Computed properties of NbPt (Amm2)

NbPt was built from MoPt (Amm2) by replacing Mo by Nb.

Our DFT code relaxed the cell in r2SCAN, with our DFT code's soft PAW datasets, plane waves to 500 eV, Gaussian smearing of 0.1 eV. That geometry also served for PBEsol+SOC (VASP). A copy was also relaxed with PBEsol (our DFT code) and the machine-learned potential MACE-MPA-0.

Computing times, on virtual CPUs of a shared AMD EPYC server
Method | k-points | One run
r2SCAN (our DFT code) | 9×10×10 | 1.8 min on 1 CPU
PBEsol (our DFT code) | 9×10×10 | 61 s on 1 CPU
PBEsol+SOC (VASP) | 9×10×10 | not given
r2SCAN+rVV10 (VASP) | 9×10×10 | not given
OFR2 (VASP) | 9×10×10 | not given
MACE-MPA-0 | n/a | under 1 s on 1 CPU
PBEsol+DMFT (w2dynamics) | 8×8×8 | not given
One run is the wall time to compute the 6-atom cell from scratch, at fixed geometry with those k-points, plus any analysis of its bands, orbitals and charges, which differs between methods. DMFT's k-points and times are for primitive cells, which can have fewer atoms, and one run covers its bands and all the iterations of its loop.

The density of states is a broadened average over interpolated bands, and can be 20% or more from the value at the Fermi level itself.

data_NbPt
_symmetry_space_group_name_H-M 'Amm2'
_symmetry_Int_Tables_number 38
_cell_length_a 4.671
_cell_length_b 8.33
_cell_length_c 5.117
_cell_angle_alpha 90
_cell_angle_beta 90
_cell_angle_gamma 90
loop_
_atom_site_label
_atom_site_fract_x
_atom_site_fract_y
_atom_site_fract_z
Nb1 0 0 0.0659
Nb2 0.5 0.329 0.3109
Pt1 0.5 0 0.3275
Pt2 0 0.3324 0.0334

Property | r2SCAN | PBEsol | PBEsol+SOC | MACE-MPA-0
Formation energy (eV/atom) | −0.544 | −0.510 | n/a | −0.497
Volume per atom (Å³) | 16.59 | 16.13 | n/a | 16.86
Bulk modulus (GPa) | n/a | 230 | n/a | 209
Density of states at E_F (states/eV per atom) | 0.86 | 1.10 | 0.98 | n/a
Shear modulus (GPa) | n/a | 77 | n/a | 69
Debye temperature from elasticity (K) | n/a | 302 | n/a | 289
Highest phonon at Γ (cm⁻¹) | 213 | 223 | n/a | 162

It has no band gap in r2SCAN, and the states at the Fermi level are mainly Nb d and Pt d. Dynamical mean-field theory (PBEsol+DMFT in w2dynamics; U = 3 eV and J = 0.48 eV on Nb d) describes the paramagnet at 600 K. Such results depend on U and J. The paramagnet is a Fermi liquid. It has a mass enhancement of 1.1 and no large unscreened d moment.

At 0 K, r2SCAN finds no imaginary vibration at the zone centre.